Monoclinic Ca2Mg4Se3S3 from first principles

Ca2Mg4Se3S3 was built from CaMg2S3 (P-3m1) by making a 2 + 2 superlattice of S and Se (11-20) planes ({110} on the underlying cubic axes).

We optimised the atoms and lattice with plane-wave HSE06 in VASP, keeping the symmetry. For comparison we relaxed it with r2SCAN (VASP), the machine-learned potential PET-OMat-S+D3(BJ) and SCAN (VASP).

Computing times, on virtual CPUs of a shared Intel Xeon server
Method | k-points | One run
HSE06 (VASP) | 3×3×2 | 15 min on 16 CPUs
r2SCAN (VASP) | 3×3×2 | 2.6 min on 4 CPUs
SCAN (VASP) | 3×3×2 | 3.6 min on 6 CPUs
TASK (VASP) | 3×3×2 | 38 min on 1 CPU
DD-RSH-CAM (VASP) | 2×2×1 | 4.9 min on 4 CPUs
PET-OMat-S+D3(BJ) | n/a | under 1 s on 1 CPU
One run is the wall time to compute the 24-atom cell from scratch, at fixed geometry with those k-points, plus any analysis of its bands, orbitals and charges, which differs between methods. One run of DD-RSH-CAM (VASP) leaves out the run for its permittivity. Semilocal runs correct the energies, forces and stresses of HSE06 (VASP) for a coarse k-mesh, and a single run's time leaves them out.

The formation energy's elemental references include the S8 molecule. The HSE06 k-mesh is coarse, which can put its gap about 0.05 eV off. A review of the runs doubts the band gap from DD-RSH-CAM (VASP), as the k-mesh, or the interpolation on it, may be too coarse.

Monoclinic, P2/c (No. 13), with a = 9.513 Å, b = 7.768 Å, c = 6.728 Å, β = 90.2°
Mg 4g (0.341, 0.638, 0.082), 4g (0.340, 0.114, 0.085)
Se 2f (1/2, 0.371, 1/4), 4g (0.187, 0.627, 0.416)
S 2f (1/2, 0.121, 3/4), 4g (0.185, 0.122, 0.419)
Ca 2e (0, 0.368, 1/4), 2e (0, 0.119, 3/4)

Band gap (eV): HSE06 gives 3.40, r2SCAN gives 2.91, SCAN gives 2.92
Formation energy (eV/atom): HSE06 gives −1.708, r2SCAN gives −1.809, PET-OMat-S+D3(BJ) gives −1.677
Volume per atom (Å³): HSE06 gives 20.72, r2SCAN gives 20.78, PET-OMat-S+D3(BJ) gives 20.21, SCAN gives 20.63
Bulk modulus (GPa): PET-OMat-S+D3(BJ) gives 67
Harmonic-mean hole mass (m_e): HSE06 gives 0.48, r2SCAN gives 0.52, SCAN gives 0.52

In HSE06 the gap is nearly direct in this ordered cell; the valence edge is mainly Se p.

At 0 K, PET-OMat-S+D3(BJ) finds no imaginary vibration in a supercell of 48 atoms.